Hg3SSe2 (I-4m2)

Hg3SSe2 was modelled from Cd3SSe2 (I-4m2; itself made from CdSe by substitution) by replacing Cd by Hg.

The geometry is from PBEsol (VASP, 450 eV cutoff) under symmetry constraints. Single-point runs followed with the hybrid PBE0 (VASP). Values from the machine-learned potential SevenNet-0 and r2SCAN (GPAW) follow a separate relaxation.

Computing times, on virtual CPUs of a shared server
Method | k-points | One run
PBEsol (VASP) | 6×6×6 | not given
r2SCAN (GPAW) | 6×6×6 | 3.6 min on 8 CPUs
PBE0 (VASP) | 3×3×3 | not given
SevenNet-0 | n/a | under 1 s on 1 CPU
One run is the wall time to compute the 6-atom cell from scratch, at fixed geometry with those k-points, plus any analysis of its bands, orbitals and charges, which differs between methods.

Spin-orbit coupling is left out of the properties listed below, though the crystal holds Hg. The formation energy's elemental references include the S8 molecule. A review of the runs doubts the band gap from PBE0 (VASP), as the run may have ended in a false, metastable or unconverged electronic or spin state.

Band gap (eV): PBEsol gives 0.00, PBE0 gives 0.33, r2SCAN gives 0.00
Formation energy (eV/atom): PBEsol gives −0.187, SevenNet-0 gives −0.179
Volume per atom (Å³): PBEsol gives 27.82, SevenNet-0 gives 29.55, r2SCAN gives 28.61
Bulk modulus (GPa): PBEsol gives 54, SevenNet-0 gives 44, r2SCAN gives 52
Shear modulus (GPa): PBEsol gives 15, SevenNet-0 gives 10, r2SCAN gives 13
Debye temperature from elasticity (K): PBEsol gives 151, SevenNet-0 gives 126, r2SCAN gives 146

It has no band gap in PBEsol.

At 0 K, PBEsol finds no imaginary vibration at the zone centre, though SevenNet-0 finds a vibration that is very soft or unstable.

data_Hg3SSe2
_symmetry_space_group_name_H-M 'I-4m2'
_symmetry_Int_Tables_number 119
_cell_length_a 4.289
_cell_length_b 4.289
_cell_length_c 18.143
_cell_angle_alpha 90
_cell_angle_beta 90
_cell_angle_gamma 90
loop_
_atom_site_label
_atom_site_fract_x
_atom_site_fract_y
_atom_site_fract_z
S1 0.5 0 0.25
Se1 0 0.5 0.0861
Hg1 0 0 0
Hg2 0 0 0.3277